Relaxed structures: AgAlTe2

Hydrostatic pressure was applied to AgAlTe2. The atoms and the lattice relaxed at each pressure.

AgAlTe2 (Amm2), at 0.5 GPa, relaxed in PBE+D3(BJ):
{"group": "Amm2", "cell": {"a": 3.899, "b": 3.883, "c": 13.574}, "sites": [["Ag", "2b", 0.5, 0, 0.8314], ["Al", "2a", 0, 0, 0.178], ["Te", "2a", 0, 0, 0.3754], ["Te", "2b", 0.5, 0, 0.6151]]}

AgAlTe2 (Amm2), at 1 GPa, relaxed in PBE+D3(BJ):
{"group": "Amm2", "cell": {"a": 3.891, "b": 3.87, "c": 13.467}, "sites": [["Ag", "2b", 0.5, 0, 0.8313], ["Al", "2a", 0, 0, 0.1778], ["Te", "2a", 0, 0, 0.3766], ["Te", "2b", 0.5, 0, 0.6143]]}

AgAlTe2 (Amm2), at 2 GPa, relaxed in PBE+D3(BJ):
{"group": "Amm2", "cell": {"a": 3.876, "b": 3.845, "c": 13.296}, "sites": [["Ag", "2b", 0.5, 0, 0.831], ["Al", "2a", 0, 0, 0.1775], ["Te", "2a", 0, 0, 0.3786], ["Te", "2b", 0.5, 0, 0.6129]]}
